LuNiIn2 (Cmcm)

LuNiIn2 was built from GdNiIn2 (Cmcm) by replacing Gd by Lu.

Structure relaxed by PBEsol in the program VASP. Relaxed separately: the machine-learned potential PET-OMat-S.

Computing times, on virtual CPUs of a shared Intel Xeon server
Method | k-points | One run
PBEsol (VASP) | 9×9×5 | 59 s on 12 CPUs
r2SCAN (VASP) | 9×9×5 | 5.9 min on 8 CPUs
SCAN+rVV10 (VASP) | 9×9×5 | 11 min on 8 CPUs
PET-OMat-S | n/a | under 1 s on 1 CPU
One run is the wall time to compute the 8-atom cell from scratch, at fixed geometry with those k-points, plus any analysis of its bands, orbitals and charges, which differs between methods.

The properties listed below are for a state with no moment on Ni. The density of states is a broadened average over interpolated bands, and can be 20% or more from the value at the Fermi level itself.

The crystal is orthorhombic, Cmcm (No. 63), with a = 4.203 Å, b = 10.156 Å, c = 7.289 Å. Its sites are Ni 4c (0, 0.2146, 1/4); In 8f (0, 0.6422, 0.049); Lu 4c (0, 0.0677, 3/4).

Formation energy (eV/atom): PBEsol gives −0.447, PET-OMat-S gives −0.410
Volume per atom (Å³): PBEsol gives 19.45, PET-OMat-S gives 20.29
Bulk modulus (GPa): PET-OMat-S gives 83
Density of states at E_F (states/eV per atom): PBEsol gives 0.42

It has no band gap in PBEsol, and the states at the Fermi level are mainly Ni d, Lu d and In p.

At 0 K, PET-OMat-S finds no imaginary vibration in a supercell of 64 atoms.